Relaxed structures: InGa3Sb4

One point defect at a time was put into InGa3Sb4: Sb-on-Ga antisite (site 1 of 2); Ga-on-In antisite; In interstitial. The perfect cell has 32 atoms. Its lattice was held, and the atoms relaxed.

A neutral Sb-on-Ga antisite (site 1 of 2) in InGa3Sb4 (P-4m2), 32-atom cell, relaxed in r2SCAN (VASP):
32
Lattice="0 8.8214 0 -8.8214 0 0 4.4107 4.4107 12.4896" pbc="T T T"
Ga -6.646 2.162 0.047
Ga -2.175 2.162 0.047
Ga -6.646 6.659 0.047
Ga -2.175 6.659 0.047
Sb -4.411 2.186 1.485
Sb -4.411 6.636 1.485
Sb 0 2.174 1.568
Sb 0 6.647 1.568
Ga -4.411 4.411 2.933
Ga 0 4.411 3.014
Ga -4.411 8.821 3.023
Ga 0 8.821 3.094
Sb -6.581 4.411 4.448
Sb -2.241 4.411 4.448
Sb -6.602 8.821 4.547
Sb -2.22 8.821 4.547
In -6.561 2.244 6.199
In -2.26 2.244 6.199
In -6.561 6.577 6.199
In -2.26 6.577 6.199
Sb 0 6.378 7.827
Sb 0 11.265 7.827
Sb -4.411 6.6 7.977
Sb -4.411 11.042 7.977
Ga -4.411 8.821 9.424
Sb 0 8.821 9.43
Ga -4.411 4.411 9.471
Ga 0 4.411 9.565
Sb -2.235 4.411 10.993
Sb 2.235 4.411 10.993
Sb -2.388 8.821 11.111
Sb 2.388 8.821 11.111

A neutral Sb-on-Ga antisite (site 1 of 2) in InGa3Sb4 (P-4m2), 32-atom cell, relaxed in PBEsol (VASP):
32
Lattice="0 8.7945 0 -8.7945 0 0 4.3972 4.3972 12.4374" pbc="T T T"
Ga -6.612 2.167 0.044
Ga -2.182 2.167 0.044
Ga -6.612 6.628 0.044
Ga -2.182 6.628 0.044
Sb -4.397 2.176 1.498
Sb 0 2.189 1.544
Sb -4.397 6.618 1.498
Sb 0 6.605 1.544
Ga -4.397 4.397 2.934
Ga 0 4.397 3.008
Ga -4.397 8.794 3.03
Ga 0 8.794 3.039
Sb -6.566 4.397 4.441
Sb -2.229 4.397 4.441
Sb -6.599 8.794 4.524
Sb -2.195 8.794 4.524
In -6.545 2.23 6.175
In -2.249 2.23 6.175
In -6.545 6.564 6.175
In -2.249 6.564 6.175
Sb 0 6.319 7.811
Sb 0 11.27 7.811
Sb -4.397 6.582 7.939
Sb -4.397 11.007 7.939
Sb 0 8.794 9.329
Ga -4.397 4.397 9.42
Ga -4.397 8.794 9.372
Ga 0 4.397 9.599
Sb -2.249 4.397 10.968
Sb 2.249 4.397 10.968
Sb -2.348 8.794 11.032
Sb 2.348 8.794 11.032

A neutral Ga-on-In antisite in InGa3Sb4 (P-4m2), 32-atom cell, relaxed in r2SCAN (VASP):
{"group": "I-4m2", "cell": {"a": 8.821, "c": 24.979}, "sites": [["Ga", "2a", 0, 0, 0], ["Ga", "2b", 0, 0, 0.5], ["Ga", "2c", 0, 0.5, 0.25], ["Ga", "4f", 0, 0.5, 0.5022], ["Ga", "16j", 0.2468, 0.2526, 0.122], ["In", "2d", 0, 0.5, 0.75], ["In", "4e", 0, 0, 0.2505], ["Sb", "8i", 0, 0.2467, 0.9379], ["Sb", "8i", 0, 0.2499, 0.6806], ["Sb", "8i", 0, 0.2517, 0.4402], ["Sb", "8i", 0, 0.2597, 0.1848]]}

A neutral Ga-on-In antisite in InGa3Sb4 (P-4m2), 32-atom cell, relaxed in PBEsol (VASP):
{"group": "I-4m2", "cell": {"a": 8.794, "c": 24.875}, "sites": [["Ga", "2a", 0, 0, 0], ["Ga", "2b", 0, 0, 0.5], ["Ga", "2c", 0, 0.5, 0.25], ["Ga", "4f", 0, 0.5, 0.5023], ["Ga", "16j", 0.247, 0.2526, 0.122], ["In", "2d", 0, 0.5, 0.75], ["In", "4e", 0, 0, 0.25], ["Sb", "8i", 0, 0.2469, 0.9378], ["Sb", "8i", 0, 0.2495, 0.6808], ["Sb", "8i", 0, 0.2517, 0.4402], ["Sb", "8i", 0, 0.26, 0.1846]]}

A neutral In interstitial in InGa3Sb4 (P-4m2), 32-atom cell, relaxed in r2SCAN (VASP):
33
Lattice="0 8.8214 0 -8.8214 0 0 4.4107 4.4107 12.4896" pbc="T T T"
Ga -6.548 2.227 0.04
Ga -2.274 2.227 0.04
Sb 0 6.704 1.422
Sb 0 2.249 1.535
Sb -4.411 6.706 1.522
Sb -4.411 2.253 1.59
Ga 0 4.526 2.913
Ga -4.411 4.505 3.012
Ga 0 8.841 2.995
Ga -4.411 8.867 3.058
Sb -6.657 4.489 4.425
Sb -2.164 4.489 4.425
Sb -6.634 8.87 4.494
Sb -2.187 8.87 4.494
In -2.108 2.296 6.129
In 2.108 2.296 6.129
In -2.15 6.652 6.173
In 2.15 6.652 6.173
Sb -4.411 11.27 7.685
Sb -4.411 6.618 7.793
Sb 0 6.674 7.943
Sb 0 11.079 7.951
In -4.411 9.037 9.298
Ga -4.411 4.447 9.383
Ga 0 4.472 9.411
Ga 0 8.87 9.432
Sb -2.171 4.435 10.937
Sb 2.171 4.435 10.937
Ga -4.411 6.671 10.964
Sb -2.12 8.894 11.015
Sb 2.12 8.894 11.015
Ga -2.17 11.1 12.486
Ga 2.17 11.1 12.486

A neutral In interstitial in InGa3Sb4 (P-4m2), 32-atom cell, relaxed in PBEsol (VASP):
33
Lattice="0 8.7945 0 -8.7945 0 0 4.3972 4.3972 12.4374" pbc="T T T"
Ga -6.525 2.221 0.051
Ga -2.27 2.221 0.051
Sb 0 6.682 1.407
Sb 0 2.243 1.528
Sb -4.397 6.684 1.515
Sb -4.397 2.247 1.599
Ga 0 4.515 2.898
Ga -4.397 4.494 3.01
Ga 0 8.808 2.975
Ga -4.397 8.834 3.054
Sb -6.64 4.472 4.41
Sb -2.154 4.472 4.41
Sb -6.619 8.834 4.476
Sb -2.176 8.834 4.476
In -2.085 2.28 6.099
In 2.085 2.28 6.099
In -2.145 6.625 6.152
In 2.145 6.625 6.152
Sb -4.397 11.252 7.621
Sb -4.397 6.607 7.768
Sb 0 6.652 7.909
Sb 0 11.044 7.933
In -4.397 9.036 9.243
Ga -4.397 4.431 9.337
Ga 0 4.464 9.379
Ga 0 8.835 9.396
Sb -2.172 4.43 10.892
Sb 2.172 4.43 10.892
Ga -4.397 6.669 10.907
Sb -2.122 8.859 10.966
Sb 2.122 8.859 10.966
Ga -2.162 11.065 12.429
Ga 2.162 11.065 12.429
